Magnetic moments of RbInMn2F10 (Pmma)

The starting structure is that of RbIn3F10 (Pmma), with the In on one of its sites replaced by Mn.

Method
VASP relaxed the atoms and the lattice in PBE+U, with PBE PAW potentials (F, Mn_pv, Rb_sv, In_d), a 520 eV cutoff, Gaussian smearing of 0.05 eV, U = 3.9 eV on Mn d and 3×3×4 k-points along the computed cell's own vectors. r2SCAN was run once at that geometry, with no U, from the same starting spins. The spins are collinear and spin–orbit coupling is left out, so no moment has an orbital part. An atom's moment is the part within a sphere round it, so the atoms' moments needn't add up to the cell's. In a test, such moments on V to Ni lay typically 0.2 to 0.4 μB from measured ordered moments. In a test, a search of spin orders like the one below ended with antiparallel spins for three in four known antiferromagnets, and with parallel ones for seven in eight ferromagnets.

Computing times, on virtual CPUs of a shared server
Method | k-points | Work | Runs | Total CPU time
PBE+U (VASP) | 3×3×4 | 1 cell of 28 atoms, relaxed | 5 | 5.7 h
r2SCAN (VASP) | 3×3×4 | 1 cell of 28 atoms, fixed geometry | 1 | 90 min
A total includes any relaxation, mostly from another method's geometry, and further runs for band edges, spin states, other properties or references, whose cells and meshes can differ.

A machine-learned potential finds that the relaxed structure, once disturbed, distorts and gains about 78 meV per atom or more. In a metal, r2SCAN tends to overstate moments. The PBE+U formation energy is against the pure elements, each relaxed by the same method but with no U on Mn. It includes the fitted corrections of Wang et al. (2021) that the Materials Project uses: −0.462 eV for each F and −1.668 eV for each Mn. In a test on known compounds, such values lay typically 0.05 eV per atom from measured enthalpies, and over 0.18 in one case of ten. It doesn't show whether the crystal is stable against other compounds.

Structure
The crystal is orthorhombic, Pmma (No. 51), with a = 7.736 Å, b = 7.525 Å, c = 6.819 Å. These and the sites are of the conventional cell, and the computed one has 28 atoms.

Element | Site | Position | Spin moment in PBE+U (μB) | Spin moment in r2SCAN (μB)
F | 8l | 0.0550, 0.2035, 0.1989 | 0.00 | 0.00
F | 2c | 0, 0, 1/2 | −0.04 | −0.05
F | 2e | 3/4, 0, 0.1150 | 0.00 | 0.00
F | 4j | 0.0001, 1/2, 0.6706 | 0.00 | 0.05
F | 4k | 1/4, 0.2698, 0.5410 | −0.04 | 0.00
Mn | 4h | 0, 0.2672, 1/2 | 3.96 | 3.86
Rb | 2f | 1/4, 1/2, 0.0034 | 0.00 | 0.00
In | 2a | 0, 0, 0 | 0.01 | 0.01

Results
Property | Method and value
Net spin moment of the 28-atom cell | PBE+U gives 16.00 μB, r2SCAN gives 16.00 μB
Formation energy | PBE+U gives −2.754 eV/atom
Volume | PBE+U gives 14.18 Å³ per atom

In PBE+U the state given has parallel spins, and no gap or one of under 0.1 eV. Its spins started with sizes of 5 μB on Mn. The crystal was first relaxed from a start with parallel spins, and two other patterns of signs were then tried at that geometry. The first state is the one given. The nearest other had antiparallel spins that cancel, and lay 32 meV per atom of Mn above it. An order that wasn't tried may lie lower. The relaxation kept the symmetry of the atoms and their starting spins. Any distortions of under 0.02 Å were then averaged out.